Relaxed structures: Au3In

Biaxial strain was applied to Au3In in the (001) plane. Positive strain is tensile. The atoms and the rest of the lattice relaxed, so that the only stress is the imposed one.

Au3In (Pmmn), relaxed in SOGGA (VASP):
{"group": "Pmmn", "origin": 2, "cell": {"a": 4.67, "b": 5.885, "c": 5.129}, "sites": [["Au", "2a", 0.25, 0.25, 0.1652], ["Au", "4e", 0.25, 0.0018, 0.6654], ["In", "2b", 0.25, 0.75, 0.1677]]}

Au3In (Pmmn), +0.75% biaxial strain in the (001) plane, relaxed in r2SCAN (VASP):
{"group": "Pmmn", "origin": 2, "cell": {"a": 4.733, "b": 6.07, "c": 5.16}, "sites": [["Au", "2a", 0.25, 0.25, 0.1618], ["Au", "4e", 0.25, 0.0013, 0.6658], ["In", "2b", 0.25, 0.75, 0.1717]]}

Au3In (Pmmn), +0.75% biaxial strain in the (001) plane, relaxed in PBEsol (VASP):
{"group": "Pmmn", "origin": 2, "cell": {"a": 4.711, "b": 5.983, "c": 5.106}, "sites": [["Au", "2a", 0.25, 0.25, 0.1657], ["Au", "4e", 0.25, 0.0016, 0.6662], ["In", "2b", 0.25, 0.75, 0.1696]]}

Au3In (Pmmn), +0.75% biaxial strain in the (001) plane, relaxed in SOGGA (VASP):
{"group": "Pmmn", "origin": 2, "cell": {"a": 4.705, "b": 5.929, "c": 5.076}, "sites": [["Au", "2a", 0.25, 0.25, 0.1661], ["Au", "4e", 0.25, 0.0016, 0.6665], ["In", "2b", 0.25, 0.75, 0.1694]]}

Au3In (Pmmn), +1.5% biaxial strain in the (001) plane, relaxed in r2SCAN (VASP):
{"group": "Pmmn", "origin": 2, "cell": {"a": 4.768, "b": 6.115, "c": 5.098}, "sites": [["Au", "2a", 0.25, 0.25, 0.1614], ["Au", "4e", 0.25, 0.0009, 0.666], ["In", "2b", 0.25, 0.75, 0.1726]]}

Au3In (Pmmn), +1.5% biaxial strain in the (001) plane, relaxed in PBEsol (VASP):
{"group": "Pmmn", "origin": 2, "cell": {"a": 4.746, "b": 6.027, "c": 5.048}, "sites": [["Au", "2a", 0.25, 0.25, 0.1662], ["Au", "4e", 0.25, 0.0014, 0.6671], ["In", "2b", 0.25, 0.75, 0.1711]]}

Au3In (Pmmn), +1.5% biaxial strain in the (001) plane, relaxed in SOGGA (VASP):
{"group": "Pmmn", "origin": 2, "cell": {"a": 4.74, "b": 5.973, "c": 5.02}, "sites": [["Au", "2a", 0.25, 0.25, 0.167], ["Au", "4e", 0.25, 0.0014, 0.6676], ["In", "2b", 0.25, 0.75, 0.171]]}

Au3In (Pmmn), +2.25% biaxial strain in the (001) plane, relaxed in r2SCAN (VASP):
{"group": "Pmmn", "origin": 2, "cell": {"a": 4.803, "b": 6.16, "c": 5.038}, "sites": [["Au", "2a", 0.25, 0.25, 0.1611], ["Au", "4e", 0.25, 0.0007, 0.6659], ["In", "2b", 0.25, 0.75, 0.1732]]}

Au3In (Pmmn), +2.25% biaxial strain in the (001) plane, relaxed in PBEsol (VASP):
{"group": "Pmmn", "origin": 2, "cell": {"a": 4.781, "b": 6.072, "c": 4.987}, "sites": [["Au", "2a", 0.25, 0.25, 0.1669], ["Au", "4e", 0.25, 0.0012, 0.668], ["In", "2b", 0.25, 0.75, 0.1726]]}

Au3In (Pmmn), +2.25% biaxial strain in the (001) plane, relaxed in SOGGA (VASP):
{"group": "Pmmn", "origin": 2, "cell": {"a": 4.775, "b": 6.017, "c": 4.956}, "sites": [["Au", "2a", 0.25, 0.25, 0.1689], ["Au", "4e", 0.25, 0.0013, 0.6694], ["In", "2b", 0.25, 0.75, 0.1731]]}

Au3In (Pmmn), +2.25% biaxial strain in the (001) plane, other dimensions held, relaxed in r2SCAN (VASP):
{"group": "Pmmn", "origin": 2, "cell": {"a": 4.803, "b": 6.16, "c": 5.215}, "sites": [["Au", "2a", 0.25, 0.25, 0.1597], ["Au", "4e", 0.25, 0.0013, 0.6642], ["In", "2b", 0.25, 0.75, 0.172]]}

Au3In (Pmmn), +2.25% biaxial strain in the (001) plane, other dimensions held, relaxed in PBEsol (VASP):
{"group": "Pmmn", "origin": 2, "cell": {"a": 4.781, "b": 6.072, "c": 5.159}, "sites": [["Au", "2a", 0.25, 0.25, 0.1659], ["Au", "4e", 0.25, 0.002, 0.6653], ["In", "2b", 0.25, 0.75, 0.1691]]}

Au3In (Pmmn), +2.25% biaxial strain in the (001) plane, other dimensions held, relaxed in SOGGA (VASP):
{"group": "Pmmn", "origin": 2, "cell": {"a": 4.775, "b": 6.017, "c": 5.129}, "sites": [["Au", "2a", 0.25, 0.25, 0.1665], ["Au", "4e", 0.25, 0.0018, 0.6659], ["In", "2b", 0.25, 0.75, 0.1691]]}
